Relaxed structures: In2GaAl2N5

One point defect at a time was put into In2GaAl2N5: In-on-Al antisite (site 1 of 2); Al-on-In antisite (site 1 of 2). The perfect cell has 30 atoms. Its lattice was held, and the atoms relaxed.

A neutral In-on-Al antisite (site 1 of 2) in In2GaAl2N5 (R3m), 30-atom cell, relaxed in PBEsol (VASP):
30
Lattice="0 5.6754 0 4.915 2.8377 0 -1.6383 -0.9459 -13.5312" pbc="T T T"
N 1.477 0.853 -12.921
N 0.162 3.69 -12.921
N 3.277 3.97 -12.921
In 1.622 0.936 -10.776
In 0.017 3.772 -10.776
In 3.276 3.804 -10.776
N -0.016 -0.009 -9.916
N 1.654 2.829 -9.911
N 3.277 5.693 -9.911
Ga -0.005 -0.003 -8.013
Ga 1.644 2.835 -8.007
Ga 3.277 5.681 -8.007
N 0 1.889 -7.396
N 3.28 1.893 -7.384
N 1.636 4.731 -7.396
Al 0 1.889 -5.521
Al 3.279 1.893 -5.514
Al 1.636 4.731 -5.521
N 1.647 0.951 -4.979
N 0.001 3.772 -4.979
N 3.267 3.79 -4.979
In 1.678 0.969 -2.817
In 0 3.737 -2.816
In 3.236 3.808 -2.816
N 0 0 -2.101
N 1.639 2.837 -1.868
N 3.277 5.676 -1.868
In 0 0 -0.011
Al 1.638 2.838 0.001
Al 3.277 5.676 0.001

A neutral Al-on-In antisite (site 1 of 2) in In2GaAl2N5 (R3m), 30-atom cell, relaxed in PBEsol (VASP):
30
Lattice="0 5.6754 0 4.915 2.8377 0 -1.6383 -0.9459 -13.5312" pbc="T T T"
N -0.015 3.792 -13.046
N 3.291 3.792 -13.041
N 1.638 6.604 -13.046
In -0.005 3.786 -10.842
In 3.281 3.786 -10.832
In 1.638 6.616 -10.842
N 1.635 2.836 -9.943
N 0.003 5.674 -9.931
N 3.277 5.679 -9.931
Ga 1.634 2.835 -8.004
Ga 0.004 5.673 -7.998
Ga 3.277 5.68 -7.998
N -0.011 1.885 -7.346
N 3.276 1.906 -7.346
N 1.65 4.721 -7.346
Al -0.014 1.884 -5.442
Al 3.276 1.908 -5.442
Al 1.652 4.721 -5.442
N 1.638 0.945 -4.926
N 0 3.784 -4.926
N 3.277 3.784 -4.72
In 1.639 0.946 -2.76
In 0 3.784 -2.76
Al 3.277 3.784 -2.731
N -0.144 0.084 -1.975
N 1.783 2.921 -1.975
N 3.277 5.508 -1.975
Al 1.661 2.851 -0.085
Al 4.892 2.852 -0.085
Al 3.277 5.648 -0.085
